Relaxed structures: Pb5SSe2Te2

In Pb5SSe2Te2, every Pb atom was replaced by Ge or Sn. Each began in the structure of Pb5SSe2Te2, and the atoms and the lattice relaxed within its symmetry.

Pb5SSe2Te2 (R3m), relaxed in r2SCAN (our DFT code):
{"group": "R3m", "cell": {"a": 4.44, "c": 54.312}, "sites": [["Pb", "3a", 0, 0, 0.0008], ["Pb", "3a", 0, 0, 0.202], ["Pb", "3a", 0, 0, 0.3983], ["Pb", "3a", 0, 0, 0.5947], ["Pb", "3a", 0, 0, 0.8044], ["S", "3a", 0, 0, 0.8984], ["Se", "3a", 0, 0, 0.503], ["Se", "3a", 0, 0, 0.6995], ["Te", "3a", 0, 0, 0.1012], ["Te", "3a", 0, 0, 0.2978]]}

Pb5SSe2Te2 (R3m), relaxed in HSE06 (our DFT code):
{"group": "R3m", "cell": {"a": 4.43, "c": 54.307}, "sites": [["Pb", "3a", 0, 0, 0.0009], ["Pb", "3a", 0, 0, 0.2019], ["Pb", "3a", 0, 0, 0.3982], ["Pb", "3a", 0, 0, 0.5948], ["Pb", "3a", 0, 0, 0.8043], ["S", "3a", 0, 0, 0.8985], ["Se", "3a", 0, 0, 0.5028], ["Se", "3a", 0, 0, 0.6995], ["Te", "3a", 0, 0, 0.1012], ["Te", "3a", 0, 0, 0.2978]]}

Pb5SSe2Te2 (R3m), relaxed in HISS (our DFT code):
{"group": "R3m", "cell": {"a": 4.417, "c": 54.13}, "sites": [["Pb", "3a", 0, 0, 0.1958], ["Pb", "3a", 0, 0, 0.4052], ["Pb", "3a", 0, 0, 0.6017], ["Pb", "3a", 0, 0, 0.7981], ["Pb", "3a", 0, 0, 0.9991], ["S", "3a", 0, 0, 0.1015], ["Se", "3a", 0, 0, 0.3005], ["Se", "3a", 0, 0, 0.4972], ["Te", "3a", 0, 0, 0.7022], ["Te", "3a", 0, 0, 0.8988]]}

Pb5SSe2Te2 (R3m), relaxed in LDA (CP2K):
{"group": "R3m", "cell": {"a": 4.317, "c": 52.789}, "sites": [["Pb", "3a", 0, 0, 0.1955], ["Pb", "3a", 0, 0, 0.4055], ["Pb", "3a", 0, 0, 0.6018], ["Pb", "3a", 0, 0, 0.7979], ["Pb", "3a", 0, 0, 0.9991], ["S", "3a", 0, 0, 0.1017], ["Se", "3a", 0, 0, 0.3005], ["Se", "3a", 0, 0, 0.497], ["Te", "3a", 0, 0, 0.7023], ["Te", "3a", 0, 0, 0.8988]]}

Ge5SSe2Te2 (R3m), relaxed in PBEsol (our DFT code) (doubtful):
{"group": "R3m", "cell": {"a": 4.006, "c": 48.801}, "sites": [["Ge", "3a", 0, 0, 0.1955], ["Ge", "3a", 0, 0, 0.406], ["Ge", "3a", 0, 0, 0.602], ["Ge", "3a", 0, 0, 0.7978], ["Ge", "3a", 0, 0, 0.9995], ["S", "3a", 0, 0, 0.1014], ["Se", "3a", 0, 0, 0.3004], ["Se", "3a", 0, 0, 0.4964], ["Te", "3a", 0, 0, 0.7024], ["Te", "3a", 0, 0, 0.8985]]}

Ge5SSe2Te2 (R3m), relaxed in HSE06 (our DFT code):
{"group": "R3m", "cell": {"a": 4.043, "c": 49.504}, "sites": [["Ge", "3a", 0, 0, 0.196], ["Ge", "3a", 0, 0, 0.4058], ["Ge", "3a", 0, 0, 0.6021], ["Ge", "3a", 0, 0, 0.7982], ["Ge", "3a", 0, 0, 0.9996], ["S", "3a", 0, 0, 0.1011], ["Se", "3a", 0, 0, 0.3001], ["Se", "3a", 0, 0, 0.4966], ["Te", "3a", 0, 0, 0.7021], ["Te", "3a", 0, 0, 0.8985]]}

Ge5SSe2Te2 (R3m), relaxed in HISS (our DFT code) (doubtful: it relaxed to a cell whose proportions differ from the given one's by over 8%):
{"group": "R3m", "cell": {"a": 3.969, "c": 54.56}, "sites": [["Ge", "3a", 0, 0, 0.0043], ["Ge", "3a", 0, 0, 0.201], ["Ge", "3a", 0, 0, 0.4087], ["Ge", "3a", 0, 0, 0.6057], ["Ge", "3a", 0, 0, 0.8021], ["S", "3a", 0, 0, 0.0957], ["Se", "3a", 0, 0, 0.2956], ["Se", "3a", 0, 0, 0.4925], ["Te", "3a", 0, 0, 0.6988], ["Te", "3a", 0, 0, 0.8956]]}

Sn5SSe2Te2 (R3m), relaxed in PBEsol (our DFT code):
{"group": "R3m", "cell": {"a": 4.278, "c": 52.096}, "sites": [["S", "3a", 0, 0, 0.8983], ["Se", "3a", 0, 0, 0.5033], ["Se", "3a", 0, 0, 0.6994], ["Sn", "3a", 0, 0, 0.0008], ["Sn", "3a", 0, 0, 0.2024], ["Sn", "3a", 0, 0, 0.3982], ["Sn", "3a", 0, 0, 0.5942], ["Sn", "3a", 0, 0, 0.8048], ["Te", "3a", 0, 0, 0.1013], ["Te", "3a", 0, 0, 0.2974]]}

Sn5SSe2Te2 (R3m), relaxed in r2SCAN (our DFT code):
{"group": "R3m", "cell": {"a": 4.312, "c": 54.428}, "sites": [["S", "3a", 0, 0, 0.1049], ["Se", "3a", 0, 0, 0.3032], ["Se", "3a", 0, 0, 0.4998], ["Sn", "3a", 0, 0, 0.1933], ["Sn", "3a", 0, 0, 0.4026], ["Sn", "3a", 0, 0, 0.5991], ["Sn", "3a", 0, 0, 0.7956], ["Sn", "3a", 0, 0, 0.9968], ["Te", "3a", 0, 0, 0.7041], ["Te", "3a", 0, 0, 0.9007]]}

Sn5SSe2Te2 (R3m), relaxed in HSE06 (our DFT code):
{"group": "R3m", "cell": {"a": 4.306, "c": 54.315}, "sites": [["S", "3a", 0, 0, 0.8955], ["Se", "3a", 0, 0, 0.5002], ["Se", "3a", 0, 0, 0.697], ["Sn", "3a", 0, 0, 0.0031], ["Sn", "3a", 0, 0, 0.2043], ["Sn", "3a", 0, 0, 0.4007], ["Sn", "3a", 0, 0, 0.5972], ["Sn", "3a", 0, 0, 0.8065], ["Te", "3a", 0, 0, 0.0995], ["Te", "3a", 0, 0, 0.2961]]}

Sn5SSe2Te2 (R3m), relaxed in HISS (our DFT code):
{"group": "R3m", "cell": {"a": 4.283, "c": 55.382}, "sites": [["S", "3a", 0, 0, 0.1055], ["Se", "3a", 0, 0, 0.3038], ["Se", "3a", 0, 0, 0.5007], ["Sn", "3a", 0, 0, 0.1929], ["Sn", "3a", 0, 0, 0.4018], ["Sn", "3a", 0, 0, 0.5984], ["Sn", "3a", 0, 0, 0.7951], ["Sn", "3a", 0, 0, 0.9962], ["Te", "3a", 0, 0, 0.7045], ["Te", "3a", 0, 0, 0.9012]]}

Sn5SSe2Te2 (R3m), relaxed in LDA (CP2K):
{"group": "R3m", "cell": {"a": 4.248, "c": 51.714}, "sites": [["S", "3a", 0, 0, 0.1013], ["Se", "3a", 0, 0, 0.3003], ["Se", "3a", 0, 0, 0.4964], ["Sn", "3a", 0, 0, 0.1956], ["Sn", "3a", 0, 0, 0.406], ["Sn", "3a", 0, 0, 0.6021], ["Sn", "3a", 0, 0, 0.798], ["Sn", "3a", 0, 0, 0.9995], ["Te", "3a", 0, 0, 0.7023], ["Te", "3a", 0, 0, 0.8985]]}

Sn5SSe2Te2 (R3m), held on the lattice of Pb5SSe2Te2, relaxed in PBEsol (our DFT code):
{"group": "R3m", "cell": {"a": 4.381, "c": 53.61}, "sites": [["S", "3a", 0, 0, 0.9012], ["Se", "3a", 0, 0, 0.5053], ["Se", "3a", 0, 0, 0.7016], ["Sn", "3a", 0, 0, 0.2001], ["Sn", "3a", 0, 0, 0.3961], ["Sn", "3a", 0, 0, 0.5925], ["Sn", "3a", 0, 0, 0.8023], ["Sn", "3a", 0, 0, 0.9987], ["Te", "3a", 0, 0, 0.1028], ["Te", "3a", 0, 0, 0.2994]]}

Sn5SSe2Te2 (R3m), held on the lattice of Pb5SSe2Te2, relaxed in r2SCAN (our DFT code):
{"group": "R3m", "cell": {"a": 4.44, "c": 54.299}, "sites": [["S", "3a", 0, 0, 0.0974], ["Se", "3a", 0, 0, 0.2971], ["Se", "3a", 0, 0, 0.4936], ["Sn", "3a", 0, 0, 0.0024], ["Sn", "3a", 0, 0, 0.199], ["Sn", "3a", 0, 0, 0.4083], ["Sn", "3a", 0, 0, 0.6048], ["Sn", "3a", 0, 0, 0.8011], ["Te", "3a", 0, 0, 0.6998], ["Te", "3a", 0, 0, 0.8965]]}

Sn5SSe2Te2 (R3m), held on the lattice of Pb5SSe2Te2, relaxed in HSE06 (our DFT code):
{"group": "R3m", "cell": {"a": 4.43, "c": 54.305}, "sites": [["S", "3a", 0, 0, 0.9024], ["Se", "3a", 0, 0, 0.506], ["Se", "3a", 0, 0, 0.7027], ["Sn", "3a", 0, 0, 0.199], ["Sn", "3a", 0, 0, 0.3954], ["Sn", "3a", 0, 0, 0.5919], ["Sn", "3a", 0, 0, 0.8012], ["Sn", "3a", 0, 0, 0.9978], ["Te", "3a", 0, 0, 0.1034], ["Te", "3a", 0, 0, 0.3002]]}

Sn5SSe2Te2 (R3m), held on the lattice of Pb5SSe2Te2, relaxed in HISS (our DFT code):
{"group": "R3m", "cell": {"a": 4.417, "c": 54.11}, "sites": [["S", "3a", 0, 0, 0.0973], ["Se", "3a", 0, 0, 0.2971], ["Se", "3a", 0, 0, 0.4937], ["Sn", "3a", 0, 0, 0.0025], ["Sn", "3a", 0, 0, 0.1991], ["Sn", "3a", 0, 0, 0.4083], ["Sn", "3a", 0, 0, 0.6049], ["Sn", "3a", 0, 0, 0.8012], ["Te", "3a", 0, 0, 0.6996], ["Te", "3a", 0, 0, 0.8964]]}
